Relaxed structures: TlInS2

In TlInS2, every Tl atom was replaced by Rb, Ag or Hg. Each began in the structure of TlInS2, and the atoms and the lattice relaxed within its symmetry.

RbInS2 (P63/mmc), relaxed in PBEsol (VASP):
{"group": "P6_3/mmc", "cell": {"a": 3.902, "c": 15.027}, "sites": [["In", "2a", 0, 0, 0], ["Rb", "2c", "1/3", "2/3", 0.25], ["S", "4f", "1/3", "2/3", 0.5939]]}

AgInS2 (P63/mmc), unstable to distortion according to a learned potential, relaxed in PBEsol (VASP):
{"group": "P6_3/mmc", "cell": {"a": 3.71, "c": 13.059}, "sites": [["Ag", "2c", "1/3", "2/3", 0.25], ["In", "2a", 0, 0, 0], ["S", "4f", "1/3", "2/3", 0.6167]]}
